Relaxed structures: SiC

In SiC, a fraction x of the Si atoms was replaced by Sn. Every composition used one cell of 12 atoms with 6 of these sites, and the atoms and the lattice relaxed.

SiC (Imm2), relaxed in BEEF-vdW (VASP):
{"group": "Imm2", "cell": {"a": 3.103, "b": 9.405, "c": 4.517}, "sites": [["C", "2b", 0, 0.5, 0.0547], ["C", "4d", 0, 0.3479, 0.2229], ["Si", "2a", 0, 0, 0.3098], ["Si", "4d", 0, 0.1828, 0.9698]]}

SiC (Imm2), relaxed in HISS (our DFT code):
{"group": "Imm2", "cell": {"a": 3.069, "b": 9.318, "c": 4.47}, "sites": [["C", "2a", 0, 0, 0.0561], ["C", "4d", 0, 0.1521, 0.2222], ["Si", "2b", 0, 0.5, 0.3118], ["Si", "4d", 0, 0.3171, 0.9689]]}

SiC (Imm2), relaxed in LDA (CP2K):
{"group": "Imm2", "cell": {"a": 3.061, "b": 9.285, "c": 4.461}, "sites": [["C", "2b", 0, 0.5, 0.0568], ["C", "4d", 0, 0.3487, 0.2223], ["Si", "2a", 0, 0, 0.3098], ["Si", "4d", 0, 0.1834, 0.9695]]}

SnSi5C6 (P1), relaxed in r2SCAN (our DFT code):
12
Lattice="1.5782 4.7921 2.3423 -1.5846 4.7692 -2.2904 -3.1609 0.0272 4.6314" pbc="T T T"
C -1.576 4.722 -2.078
C 0.113 1.424 0.918
C -0.012 8.071 1.064
Si -3.138 4.667 1.531
Si -0.028 4.772 1.47
Sn -1.576 1.763 2.225
Si -1.58 7.857 2.229
C -1.595 4.839 2.62
C -1.698 6.277 3.279
C -1.576 3.532 3.526
Si -3.167 3.077 4.522
Si -3.17 6.517 4.479

SnSi5C6 (P1), relaxed in HSE06 (our DFT code):
12
Lattice="1.5721 4.7715 2.3367 -1.5788 4.7488 -2.2849 -3.1491 0.0271 4.6204" pbc="T T T"
C -1.571 4.702 -2.065
C 0.109 1.409 0.915
C -0.012 8.044 1.056
Si -3.126 4.648 1.532
Si -0.028 4.752 1.472
Sn -1.57 1.761 2.217
Si -1.574 7.82 2.221
C -1.589 4.819 2.619
C -1.689 6.246 3.27
C -1.571 3.518 3.512
Si -3.156 3.059 4.508
Si -3.159 6.495 4.466

SnSi5C6 (P1), relaxed in LDA (CP2K):
12
Lattice="1.5612 4.7353 2.318 -1.5665 4.7121 -2.2661 -3.1263 0.0267 4.583" pbc="T T T"
C -1.558 4.669 -2.044
C 0.106 1.396 0.912
C -0.011 7.989 1.048
Si -3.104 4.616 1.508
Si -0.027 4.718 1.452
Sn -1.558 1.742 2.203
Si -1.561 7.759 2.204
C -1.577 4.781 2.599
C -1.673 6.193 3.249
C -1.559 3.486 3.478
Si -3.135 6.448 4.434
Si -3.133 3.035 4.474

SnSiC2 (Cm), relaxed in PBEsol (our DFT code):
{"group": "Cm", "cell": {"a": 5.897, "b": 9.784, "c": 5.94, "beta": 112.17}, "sites": [["C", "2a", 0.023, 0.5, 0.4349], ["C", "2a", 0.0484, 0, 0.9901], ["C", "4b", 0.0988, 0.3619, 0.3609], ["C", "4b", 0.1155, 0.149, 0.9223], ["Si", "2a", 0.1796, 0, 0.3343], ["Si", "4b", 0.4715, 0.1905, 0.0248], ["Sn", "2a", 0.1397, 0.5, 0.8396], ["Sn", "4b", 0.4938, 0.3197, 0.5176]]}

SnSiC2 (Cm), relaxed in BEEF-vdW (VASP):
{"group": "Cm", "cell": {"a": 5.954, "b": 9.893, "c": 6.0, "beta": 111.88}, "sites": [["C", "2a", 0.0209, 0.5, 0.4338], ["C", "2a", 0.0485, 0, 0.9931], ["C", "4b", 0.0982, 0.362, 0.3592], ["C", "4b", 0.1166, 0.1502, 0.9235], ["Si", "2a", 0.1804, 0, 0.3341], ["Si", "4b", 0.4719, 0.1895, 0.0254], ["Sn", "2a", 0.1395, 0.5, 0.8393], ["Sn", "4b", 0.4937, 0.3204, 0.5168]]}

SnSiC2 (Cm), relaxed in r2SCAN (our DFT code):
{"group": "Cm", "cell": {"a": 5.906, "b": 9.853, "c": 5.943, "beta": 111.82}, "sites": [["C", "2a", 0.0211, 0.5, 0.437], ["C", "2a", 0.0474, 0, 0.9919], ["C", "4b", 0.0986, 0.361, 0.361], ["C", "4b", 0.1165, 0.1511, 0.9211], ["Si", "2a", 0.1795, 0, 0.334], ["Si", "4b", 0.4725, 0.1889, 0.0249], ["Sn", "2a", 0.1409, 0.5, 0.8403], ["Sn", "4b", 0.493, 0.3208, 0.5163]]}

SnSiC2 (Cm), relaxed in HISS (our DFT code):
{"group": "Cm", "cell": {"a": 5.851, "b": 9.773, "c": 5.876, "beta": 111.81}, "sites": [["C", "2a", 0.0217, 0.5, 0.4395], ["C", "2a", 0.0467, 0, 0.9901], ["C", "4b", 0.099, 0.3601, 0.3632], ["C", "4b", 0.1161, 0.1513, 0.9193], ["Si", "2a", 0.1794, 0, 0.3333], ["Si", "4b", 0.4727, 0.1887, 0.0248], ["Sn", "2a", 0.1426, 0.5, 0.8405], ["Sn", "4b", 0.492, 0.3207, 0.516]]}

SnSiC2 (Cm), relaxed in HSE06 (our DFT code):
{"group": "Cm", "cell": {"a": 5.888, "b": 9.804, "c": 5.916, "beta": 111.91}, "sites": [["C", "2a", 0.0219, 0.5, 0.438], ["C", "2a", 0.0474, 0, 0.9905], ["C", "4b", 0.0988, 0.3608, 0.3623], ["C", "4b", 0.116, 0.1506, 0.9203], ["Si", "2a", 0.1797, 0, 0.3336], ["Si", "4b", 0.4724, 0.1893, 0.0249], ["Sn", "2a", 0.1419, 0.5, 0.8402], ["Sn", "4b", 0.4924, 0.3204, 0.5164]]}

SnSiC2 (Cm), relaxed in LDA (CP2K):
{"group": "Cm", "cell": {"a": 5.828, "b": 9.714, "c": 5.858, "beta": 111.81}, "sites": [["C", "2a", 0.0216, 0.5, 0.4381], ["C", "2a", 0.0477, 0, 0.9898], ["C", "4b", 0.099, 0.361, 0.3627], ["C", "4b", 0.1164, 0.1497, 0.92], ["Si", "2a", 0.1776, 0, 0.335], ["Si", "4b", 0.4731, 0.1894, 0.0244], ["Sn", "2a", 0.1406, 0.5, 0.8419], ["Sn", "4b", 0.4927, 0.3205, 0.5155]]}

Sn5SiC6 (Cm), relaxed in r2SCAN (our DFT code):
{"group": "Cm", "cell": {"a": 6.271, "b": 10.164, "c": 6.269, "beta": 112.58}, "sites": [["C", "2a", 0.0164, 0, 0.948], ["C", "2a", 0.0524, 0.5, 0.4837], ["C", "4b", 0.1011, 0.1365, 0.8943], ["C", "4b", 0.1057, 0.3664, 0.3989], ["Si", "2a", 0.1758, 0.5, 0.8248], ["Sn", "2a", 0.1634, 0, 0.3357], ["Sn", "4b", 0.4773, 0.3118, 0.5205], ["Sn", "4b", 0.4869, 0.1741, 0.0153]]}

Sn5SiC6 (Cm), relaxed in HSE06 (our DFT code):
{"group": "Cm", "cell": {"a": 6.235, "b": 10.113, "c": 6.233, "beta": 112.59}, "sites": [["C", "2a", 0.017, 0, 0.9497], ["C", "2a", 0.0505, 0.5, 0.4826], ["C", "4b", 0.1016, 0.1373, 0.8946], ["C", "4b", 0.1059, 0.3655, 0.3982], ["Si", "2a", 0.1759, 0.5, 0.8244], ["Sn", "2a", 0.1639, 0, 0.3352], ["Sn", "4b", 0.4772, 0.3117, 0.5208], ["Sn", "4b", 0.4867, 0.1746, 0.0155]]}

SnC (Cm), relaxed in PBEsol (our DFT code):
{"group": "Cm", "cell": {"a": 6.51, "b": 10.138, "c": 3.482, "beta": 121.96}, "sites": [["C", "2a", 0.1009, 0, 0.1025], ["C", "4b", 0.2082, 0.1324, 0.2083], ["Sn", "2a", 0.3273, 0.5, 0.3305], ["Sn", "4b", 0.4527, 0.1905, 0.9502]]}

SnC (Cm), relaxed in r2SCAN (our DFT code):
{"group": "Cm", "cell": {"a": 6.482, "b": 10.215, "c": 3.558, "beta": 123.28}, "sites": [["C", "2a", 0.4105, 0.5, 0.9112], ["C", "4b", 0.2907, 0.366, 0.7903], ["Sn", "2a", 0.1679, 0, 0.6679], ["Sn", "4b", 0.0451, 0.3128, 0.0451]]}

SnC (started in Cm), relaxed in HISS (our DFT code):
{"group": "Imm2", "cell": {"a": 3.522, "b": 10.137, "c": 5.285}, "sites": [["C", "2b", 0, 0.5, 0.0818], ["C", "4d", 0, 0.3629, 0.2111], ["Sn", "2a", 0, 0, 0.3345], ["Sn", "4d", 0, 0.186, 0.9557]]}

SnC (Cm), relaxed in HSE06 (our DFT code):
{"group": "Cm", "cell": {"a": 6.416, "b": 10.172, "c": 3.545, "beta": 123.52}, "sites": [["C", "2a", 0.415, 0.5, 0.9146], ["C", "4b", 0.2897, 0.3643, 0.7898], ["Sn", "2a", 0.1658, 0, 0.6656], ["Sn", "4b", 0.045, 0.313, 0.0451]]}

SnC (Cm), relaxed in LDA (CP2K):
{"group": "Cm", "cell": {"a": 6.333, "b": 10.063, "c": 3.496, "beta": 123.36}, "sites": [["C", "2a", 0.0872, 0, 0.0895], ["C", "4b", 0.2106, 0.135, 0.2099], ["Sn", "2a", 0.3281, 0.5, 0.3299], ["Sn", "4b", 0.4567, 0.187, 0.9554]]}
